Relaxed structures: Cd3ZnS2Se2

One point defect at a time was put into Cd3ZnS2Se2: S vacancy (next to 3 Cd and 1 Zn); Zn-on-Cd antisite (site 1 of 3). The perfect cell has 32 atoms. Its lattice was held, and the atoms relaxed.

A neutral S vacancy (next to 3 Cd and 1 Zn) in Cd3ZnS2Se2 (R3m), 32-atom cell, relaxed in PBEsol (VASP):
{"group": "R3m", "cell": {"a": 8.256, "c": 40.661}, "sites": [["Cd", "3a", 0, 0, 0.5051], ["Cd", "3a", 0, 0, 0.7516], ["Cd", "3a", 0, 0, 0.998], ["Cd", "9b", 0.0006, 0.5003, 0.7476], ["Cd", "9b", 0.1683, 0.3366, 0.3316], ["Cd", "9b", 0.1959, 0.3919, 0.8401], ["S", "3a", 0, 0, 0.6878], ["S", "9b", 0.1669, 0.3337, 0.0187], ["S", "9b", 0.1705, 0.3411, 0.5226], ["Se", "3a", 0, 0, 0.4395], ["Se", "3a", 0, 0, 0.933], ["Se", "9b", 0.1681, 0.3362, 0.2656], ["Se", "9b", 0.1697, 0.3394, 0.7746], ["Zn", "3a", 0, 0, 0.2543], ["Zn", "9b", 0.1696, 0.3392, 0.5788]]}

A neutral Zn-on-Cd antisite (site 1 of 3) in Cd3ZnS2Se2 (R3m), 32-atom cell, relaxed in PBEsol (VASP):
{"group": "R3m", "cell": {"a": 8.256, "c": 40.661}, "sites": [["Cd", "3a", 0, 0, 0.5038], ["Cd", "3a", 0, 0, 0.7482], ["Cd", "9b", 0.0003, 0.5001, 0.5045], ["Cd", "9b", 0.0005, 0.5003, 0.9986], ["Cd", "9b", 0.0029, 0.5015, 0.7464], ["S", "3a", 0, 0, 0.1918], ["S", "3a", 0, 0, 0.6864], ["S", "9b", 0.018, 0.509, 0.6842], ["S", "9b", 0.1668, 0.3335, 0.5256], ["Se", "3a", 0, 0, 0.4383], ["Se", "3a", 0, 0, 0.9372], ["Se", "9b", 0.0004, 0.5002, 0.9338], ["Se", "9b", 0.1673, 0.3346, 0.7731], ["Zn", "3a", 0, 0, 0.2488], ["Zn", "3a", 0, 0, 0.9987], ["Zn", "9b", 0.1681, 0.3361, 0.5829]]}
